Relaxed structures: Sn2Ge5Se3Te4

One point defect at a time was put into Sn2Ge5Se3Te4: Se vacancy (4-fold site); Te-on-Sn antisite (next to 1 Se and 5 Te); Sn vacancy (next to 2 Se and 4 Te). The perfect cell has 28 atoms. Its lattice was held, and the atoms relaxed.

Sn2Ge5Se3Te4 (P1), relaxed in r2SCAN:
28
Lattice="-0.0991 4.1434 4.5362 0.0991 4.1434 -4.5362 -21.1907 -2.0717 -0.2586" pbc="T T T"
Ge -21.059 2.059 -4.584
Ge -14.968 2.071 -3.977
Ge -9.088 2.074 -3.108
Ge -2.977 2.071 -2.403
Sn -17.999 4.15 -2.313
Se -15.187 4.16 -2.348
Se -9.37 4.151 -1.467
Ge -11.953 0.004 -1.384
Ge -11.953 4.147 -1.384
Se -3.168 4.139 -0.753
Sn -5.948 4.141 -0.719
Te -18.349 2.065 -0.149
Te -18.349 6.209 -0.149
Ge -21.158 2.059 -0.047
Te -12.232 2.069 0.523
Te -12.232 6.213 0.523
Ge -15.067 2.071 0.559
Ge -9.187 2.074 1.428
Te -6.306 2.066 1.457
Te -6.306 6.209 1.457
Ge -3.076 2.071 2.133
Te -0.243 2.07 2.099
Te -0.243 6.213 2.099
Sn -18.098 4.15 2.223
Se -15.286 4.16 2.188
Se -9.469 4.151 3.069
Sn -6.047 4.141 3.817
Se -3.267 4.139 3.783

Sn2Ge5Se3Te4 (P1), relaxed in PBEsol:
28
Lattice="-0.26 4.1264 4.337 0.26 4.1264 -4.337 -20.7606 -2.0632 0.5137" pbc="T T T"
Ge 0.147 4.106 -4.258
Ge -14.606 2.066 -3.225
Ge -8.852 2.068 -2.702
Ge -2.858 2.067 -2.218
Sn -17.538 4.131 -1.534
Se -14.683 4.141 -1.539
Ge -11.714 4.139 -1
Se -9.053 4.132 -1.006
Sn -5.835 4.126 -0.549
Se -2.983 4.119 -0.507
Ge -0.113 4.106 0.079
Te -17.985 2.054 0.571
Te -17.985 6.18 0.571
Te -12.007 2.064 0.957
Te -12.007 6.19 0.957
Ge -14.866 2.066 1.112
Ge -9.112 2.068 1.635
Te -6.196 2.061 1.558
Te -6.196 6.187 1.558
Te -0.282 2.055 2.01
Te -0.282 6.181 2.01
Ge -3.118 2.067 2.119
Sn -17.798 4.131 2.803
Se -14.943 4.141 2.798
Ge -11.974 4.139 3.337
Se -9.313 4.132 3.331
Sn -6.095 4.126 3.788
Se -3.243 4.119 3.83

A neutral Se vacancy (4-fold site) in Sn2Ge5Se3Te4 (P1), 28-atom cell, relaxed in r2SCAN:
27
Lattice="-0.0991 4.1434 4.5362 0.0991 4.1434 -4.5362 -21.1907 -2.0717 -0.2586" pbc="T T T"
Ge 0.066 4.266 -4.31
Ge -15.028 2.059 -3.97
Ge -9.151 1.92 -3.09
Ge -3.445 2.098 -2.66
Sn -18.134 4.242 -2.366
Se -15.29 4.187 -2.372
Ge -12.013 4.04 -1.356
Se -9.465 4.016 -1.433
Ge -11.994 -0.1 -1.322
Sn -3.818 4.427 -0.754
Sn -6.133 0.022 -0.67
Te -18.414 2.181 -0.158
Te -18.392 6.284 -0.136
Ge -0.043 4.281 0.254
Te -12.207 1.978 0.57
Ge -15.079 2.059 0.558
Te -12.261 6.125 0.575
Te -6.365 5.872 1.179
Ge -9.077 1.864 1.539
Te -6.204 1.519 1.925
Ge -3.305 2.409 1.897
Te -0.39 6.372 2.045
Te -0.339 2.23 2.112
Sn -18.234 4.223 2.211
Se -15.386 4.182 2.186
Se -9.508 4.03 3.1
Se -3.497 4.33 3.56

A neutral Se vacancy (4-fold site) in Sn2Ge5Se3Te4 (P1), 28-atom cell, relaxed in PBEsol:
27
Lattice="-0.26 4.1264 4.337 0.26 4.1264 -4.337 -20.7606 -2.0632 0.5137" pbc="T T T"
Ge -14.671 2.079 -3.263
Ge -8.886 1.946 -2.645
Ge -3.172 2.012 -2.38
Te -5.825 5.542 -2.072
Sn -17.706 4.241 -1.65
Se -14.827 4.195 -1.614
Ge -11.786 4.069 -1.016
Se -9.216 4.051 -0.966
Sn -3.471 4.284 -0.485
Sn -5.985 0.003 -0.356
Ge -0.213 0.113 -0.005
Ge -0.139 4.295 0.031
Te -18.062 2.169 0.477
Te -18.065 6.277 0.497
Te -11.972 2.014 0.986
Te -12.078 6.147 0.971
Ge -14.868 2.081 1.092
Te -6.286 5.844 1.439
Ge -9.042 1.882 1.783
Te -0.383 2.217 1.9
Te -0.427 6.328 1.934
Ge -3.335 2.339 1.97
Sn -17.97 4.21 2.718
Se -15.058 4.16 2.759
Se -9.39 4.04 3.374
Ge -12.062 4.083 3.377
Se -3.413 4.249 3.719

A neutral Te-on-Sn antisite (next to 1 Se and 5 Te) in Sn2Ge5Se3Te4 (P1), 28-atom cell, relaxed in r2SCAN:
28
Lattice="-0.0991 4.1434 4.5362 0.0991 4.1434 -4.5362 -21.1907 -2.0717 -0.2586" pbc="T T T"
Te -12.121 2.067 -3.709
Ge -14.862 2.212 -3.322
Ge -9.048 2.101 -2.954
Te -18.009 4.25 -2.685
Se -14.695 4.129 -1.512
Se -9.081 4.118 -1.346
Ge -11.915 -0.003 -1.108
Ge -12.201 4.132 -1.106
Se -3.189 4.121 -1.053
Sn -6.137 4.128 -0.953
Te -18.464 2.18 -0.342
Te -18.423 6.231 -0.308
Ge -0.153 4.162 -0.214
Te -12.247 2.061 0.826
Ge -15.006 1.894 1.227
Te -6.328 2.061 1.243
Te -6.277 6.191 1.277
Ge -9.184 2.002 1.575
Te -0.418 2.07 1.604
Te -0.275 6.211 1.705
Ge -3.189 2.022 1.814
Ge -3.112 6.232 1.86
Sn -17.928 4.199 2.222
Se -15.192 4.159 2.689
Se -9.424 4.137 3.27
Se -3.285 4.125 3.504
Sn -6.054 4.125 3.606
Ge -0.186 4.125 4.351

A neutral Te-on-Sn antisite (next to 1 Se and 5 Te) in Sn2Ge5Se3Te4 (P1), 28-atom cell, relaxed in PBEsol:
28
Lattice="-0.26 4.1264 4.337 0.26 4.1264 -4.337 -20.7606 -2.0632 0.5137" pbc="T T T"
Ge 0.022 4.096 -4.315
Ge -14.504 2.134 -3.13
Ge -8.763 2.092 -2.717
Ge -2.839 2.033 -2.211
Te -17.661 4.128 -1.452
Se -14.391 4.167 -1.406
Se -8.875 4.118 -1.02
Ge -11.842 4.16 -1.035
Sn -6.03 4.133 -0.643
Se -2.968 4.068 -0.505
Ge -0.294 4.08 0.002
Te -17.987 2.01 0.691
Te -18.033 6.221 0.674
Te -11.977 2.099 0.933
Te -11.944 6.213 0.955
Ge -14.795 2.058 1.205
Te -6.223 2.081 1.448
Te -6.113 6.189 1.478
Ge -9.08 2.051 1.628
Te -0.469 2.042 1.913
Te -0.253 6.159 1.965
Ge -3.217 1.994 2.117
Sn -17.71 4.142 2.875
Se -14.856 4.178 2.861
Se -9.267 4.14 3.318
Ge -11.95 4.161 3.337
Sn -6.175 4.127 3.709
Se -3.296 4.086 3.812

A neutral Sn vacancy (next to 2 Se and 4 Te) in Sn2Ge5Se3Te4 (P1), 28-atom cell, relaxed in r2SCAN:
27
Lattice="-0.0991 4.1434 4.5362 0.0991 4.1434 -4.5362 -21.1907 -2.0717 -0.2586" pbc="T T T"
Ge 0.004 4.137 -4.417
Ge -8.917 2.074 -2.996
Sn -17.952 4.128 -2.468
Se -15.175 4.155 -2.549
Ge -3.097 2.157 -2.14
Ge -11.821 0.003 -1.384
Ge -11.822 4.137 -1.414
Se -9.306 4.14 -1.367
Se -3.06 4.146 -0.455
Sn -5.939 0.005 -0.302
Te -18.3 2.049 -0.303
Te -18.406 6.19 -0.254
Ge -0.501 4.145 -0.026
Ge -15.054 2.062 0.338
Ge -15.014 6.214 0.363
Te -12.179 2.064 0.465
Te -12.184 6.211 0.466
Ge -9.016 2.071 1.542
Te -6.291 2.215 1.611
Te -6.288 6.12 1.623
Te -0.361 2.105 1.938
Te -0.367 6.197 1.941
Se -15.27 4.157 1.994
Sn -18.047 4.134 2.073
Ge -3.192 1.996 2.399
Se -9.356 4.141 3.173
Se -3.31 4.146 4.041

A neutral Sn vacancy (next to 2 Se and 4 Te) in Sn2Ge5Se3Te4 (P1), 28-atom cell, relaxed in PBEsol:
27
Lattice="-0.26 4.1264 4.337 0.26 4.1264 -4.337 -20.7606 -2.0632 0.5137" pbc="T T T"
Ge 0.082 4.119 -4.277
Ge -14.519 2.059 -3.315
Ge -8.732 2.069 -2.634
Ge -2.991 2.11 -2.092
Sn -17.502 4.119 -1.625
Se -14.695 4.138 -1.641
Ge -11.586 4.117 -1.06
Se -9.028 4.114 -0.984
Se -3.023 4.13 -0.421
Sn -5.86 0.004 -0.192
Ge -0.467 4.126 -0.093
Te -17.958 2.057 0.512
Te -17.998 6.154 0.533
Ge -14.807 2.049 1.006
Te -11.943 2.059 0.955
Te -11.94 6.17 0.952
Te -6.173 2.346 1.544
Te -6.158 5.959 1.55
Ge -8.994 2.053 1.708
Te -0.329 2.101 1.933
Te -0.333 6.182 1.938
Ge -3.244 2.035 2.244
Sn -17.77 4.106 2.744
Se -14.941 4.151 2.713
Ge -11.901 4.122 3.371
Se -9.256 4.125 3.374
Se -3.324 4.13 3.958
